Monoclinic MnVFe10 from first principles

MnVFe10 was modelled from MnFe5 (Cmmm) by replacing 50% of the Mn by V in an ordered pattern.

Method
The geometry is from PBEsol (our DFT code, 420 eV cutoff) under symmetry constraints. Values from the machine-learned potential PET-OMat-S follow a separate relaxation.

Computing times, on virtual CPUs of a shared Intel Xeon server
Method | k-points | One run
PBEsol (our DFT code) | 8×8×6 | 2.8 min on 2 CPUs
r2SCAN (our DFT code) | 8×8×6 | 3.4 min on 2 CPUs
MS-PBEl (VASP) | 8×8×6 | not given
PET-OMat-S | n/a | under 1 s on 1 CPU
PBEsol+DMFT (w2dynamics) | 8×8×6 | not given
One run is the wall time to compute the 12-atom cell from scratch, at fixed geometry with those k-points, plus any analysis of its bands, orbitals and charges, which differs between methods. DMFT's k-points and times are for primitive cells, which can have fewer atoms, and one run covers its bands and all the iterations of its loop.

The formation energy's elemental references include antiferromagnetic fcc Mn. The spins were started parallel, and another order may lie lower.

Structure
The crystal is monoclinic (C2/m). Its primitive cell in POSCAR format:
MnVFe10
1.0
3.9476 -0.0011 2.8031
-3.9476 0.0011 2.8031
1.9755 -5.9359 0
V Mn Fe
1 1 10
Direct
0 0 0
0.5 0.5 0
0.5 0 0
0 0.5 0
0.1675 0.8325 0.3343
0.6662 0.3338 0.3318
0.3338 0.6662 0.6682
0.8325 0.1675 0.6657
0.3346 0.1676 0.6654
0.8324 0.6654 0.6654
0.6654 0.8324 0.3346
0.1676 0.3346 0.3346

Properties
Property | Method and value
Formation energy (eV/atom) | PET-OMat-S gives −0.032
Volume per atom (Å³) | PET-OMat-S gives 11.47
Bulk modulus (GPa) | PET-OMat-S gives 153

The hybrid HSE06 in our DFT code has no result, as its electronic state failed the program's own checks. Dynamical mean-field theory (PBEsol+DMFT in w2dynamics; U = 6.6 eV and J = 0.82 eV on Fe d; U = 6 eV and J = 0.76 eV on Mn d; U = 4.9 eV and J = 0.64 eV on V d) describes the paramagnet at 600 K. Such results depend on U and J. The paramagnet is a bad metal, in which d electrons of Mn and Fe scatter too strongly to form quasiparticles, so it has no mass enhancement. It has unscreened d moments of up to 2.2 μB.

Stability
At 0 K, PBEsol finds no imaginary vibration at the zone centre. Its PBEsol energy of mixing from MnFe5 and VFe5 in the Cmmm structure is −5 meV/atom.